Relaxed structures: Ga5AlP4Sb2

In Ga5AlP4Sb2, every Al atom was replaced by B or In. Each began in the structure of Ga5AlP4Sb2, and the atoms and the lattice relaxed within its symmetry.

Ga5AlP4Sb2 (Pmm2), relaxed in PBEsol (VASP):
{"group": "Pmm2", "cell": {"a": 4.002, "b": 12.024, "c": 5.666}, "sites": [["Al", "1b", 0, 0.5, 0.0162], ["Ga", "1c", 0.5, 0, 0.5185], ["Ga", "2g", 0, 0.17, 0.9639], ["Ga", "2h", 0.5, 0.349, 0.5173], ["P", "1a", 0, 0, 0.7462], ["P", "1d", 0.5, 0.5, 0.2531], ["P", "2g", 0, 0.3425, 0.7526], ["Sb", "2h", 0.5, 0.1736, 0.2491]]}

Ga5BP4Sb2 (Pmm2), relaxed in PBEsol (VASP):
{"group": "Pmm2", "cell": {"a": 3.867, "b": 11.818, "c": 5.475}, "sites": [["B", "1b", 0, 0.5, 0.9927], ["Ga", "1c", 0.5, 0, 0.5283], ["Ga", "2g", 0, 0.1826, 0.9651], ["Ga", "2h", 0.5, 0.3662, 0.5109], ["P", "1a", 0, 0, 0.7675], ["P", "1d", 0.5, 0.5, 0.1888], ["P", "2g", 0, 0.3665, 0.7664], ["Sb", "2h", 0.5, 0.1796, 0.269]]}

Ga5InP4Sb2 (Pmm2), relaxed in PBEsol (VASP):
{"group": "Pmm2", "cell": {"a": 4.046, "b": 12.142, "c": 5.755}, "sites": [["Ga", "1c", 0.5, 0, 0.5156], ["Ga", "2g", 0, 0.1653, 0.9632], ["Ga", "2h", 0.5, 0.3421, 0.5187], ["In", "1b", 0, 0.5, 0.0189], ["P", "1a", 0, 0, 0.7404], ["P", "1d", 0.5, 0.5, 0.2855], ["P", "2g", 0, 0.3319, 0.745], ["Sb", "2h", 0.5, 0.1711, 0.2429]]}
